Relaxed structures: TiOF2

In TiOF2 at 3 GPa, every Ti atom was replaced by Mo or Hf. Each began in the structure of TiOF2, and the atoms and the lattice relaxed at 3 GPa within its symmetry.

MoOF2 (P4/mmm), at 3 GPa, relaxed in LDA (VASP) (doubtful):
{"group": "P4/mmm", "cell": {"a": 3.948, "c": 3.71}, "sites": [["F", "2f", 0, 0.5, 0], ["Mo", "1a", 0, 0, 0], ["O", "1b", 0, 0, 0.5]]}

HfOF2 (P4/mmm), at 3 GPa, relaxed in LDA (VASP):
{"group": "P4/mmm", "cell": {"a": 4.047, "c": 3.895}, "sites": [["F", "2f", 0, 0.5, 0], ["Hf", "1a", 0, 0, 0], ["O", "1b", 0, 0, 0.5]]}
